Crystal record: Hf2PbSi3N8 (C2)

Hf2PbSi3N8 was built from Ge3Si3N8 (C2; itself made from Si3N4 by substitution) by replacing Ge by Pb, then replacing 66.7% of the Pb by Hf in an ordered pattern.

Method
VASP relaxed the cell in PBEsol, with PBE PAW potentials (N, Si, Hf_pv, Pb_d), a 520 eV cutoff, Gaussian smearing of 0.1 eV. A copy was also relaxed with the machine-learned potential PET-MAD-S 1.6.

Computing times, on virtual CPUs of a shared server
Method | k-points | One run
PBEsol (VASP) | 6×6×7 | 3.9 min on 2 CPUs
SCAN (VASP) | 6×6×7 | 8.4 min on 4 CPUs
PET-MAD-S 1.6 | n/a | under 1 s on 1 CPU
One run is the wall time to compute the 14-atom cell from scratch, at fixed geometry with those k-points, plus any analysis of its bands, orbitals and charges, which differs between methods.

A machine-learned potential finds that this structure, once disturbed, distorts and gains at least 47 meV per atom. Spin-orbit coupling is left out of the properties listed below, though the crystal holds Pb.

Structure
The crystal is monoclinic (C2). Its primitive cell in POSCAR format:
Hf2PbSi3N8
1.0
4.7642 -3.8144 -0.0976
4.7642 3.8144 -0.0976
-4.8472 0 4.6576
N Si Pb Hf
8 3 1 2
Direct
0.9549 0.5375 0.2561
0.5189 0.5173 0.2852
0.9492 0.9916 0.7583
0.0084 0.0508 0.2417
0.094 0.4896 0.7742
0.5104 0.906 0.2258
0.4827 0.4811 0.7148
0.4625 0.0451 0.7439
0.2652 0.2575 0.6224
0.7425 0.7348 0.3776
0.8419 0.1581 0
0.679 0.321 0.5
0.1819 0.6915 0.1905
0.3085 0.8181 0.8095

Properties
Property | PBEsol | PET-MAD-S 1.6
Band gap (eV) | 1.38 | n/a
Formation energy (eV/atom) | −0.872 | −0.910
Volume per atom (Å³) | 11.83 | 11.98
Harmonic-mean electron mass (m_e) | 0.435 | n/a

In PBEsol the gap is indirect; the valence edge is mainly N p; the conduction edge is mainly Pb s and N p. In GPAW, PBEsol gives a formation energy of −0.797 eV/atom.

Stability
At 0 K, PET-MAD-S 1.6 finds it unstable against strain.